Mo2NiB (I-4)

The starting structure is that of Fe2NiB (I-4), with Fe replaced by Mo.

VASP relaxed the atoms and the lattice in PBE, with PBE PAW potentials (B, Ni_pv, Mo_pv), a 520 eV cutoff, Gaussian smearing of 0.1 eV and 6×6×6 k-points along the computed cell's own vectors. The spins are collinear and spin–orbit coupling is left out, so no moment has an orbital part. An atom's moment is the part within a sphere round it, so the atoms' moments needn't add up to the cell's.

Computing times, on virtual CPUs of a shared Intel Xeon server
Method | k-points | Work | Runs | Total CPU time
PBE (VASP) | 6×6×6 | 1 cell of 16 atoms, relaxed | 5 | 2.9 h
A total includes any relaxation, mostly from another method's geometry, and further runs for band edges, spin states, other properties or references, whose cells and meshes can differ.

The PBE formation energy is against the pure elements, each relaxed by the same method, and has no fitted corrections. In a test on known compounds, such values lay typically 0.05 eV per atom from measured enthalpies, and over 0.18 in one case of ten. It doesn't show whether the crystal is stable against other compounds.

The crystal is tetragonal, I-4 (No. 82), with a = 9.133 Å, c = 4.556 Å. These and the sites are of the conventional cell, and the computed one has 16 atoms.

Element | Site | Position | Spin moment in PBE (μB)
B | 8g | 0.5665, 0.2012, 0.0015 | 0.00
Ni | 8g | 0.3289, 0.2847, 0.2600 | 0.00
Mo | 8g | 0.0441, 0.6393, 0.0006 | 0.00
Mo | 8g | 0.0808, 0.1181, 0.2600 | 0.00

Property | Method and value
Net spin moment of the 16-atom cell | PBE gives 0.00 μB
Formation energy | PBE gives −0.212 eV/atom
Volume | PBE gives 11.88 Å³ per atom

In PBE the state given has no atom with a moment of 0.1 μB or more, and no gap or one of under 0.1 eV. Its spins started with sizes of 1.5 μB on Ni. The crystal was first relaxed from a start with parallel spins, and two other patterns of signs were then tried at that geometry. Both ended with much the same moments as the first. An order that wasn't tried may lie lower. The relaxation kept the symmetry of the atoms and their starting spins. Any distortions of under 0.02 Å were then averaged out.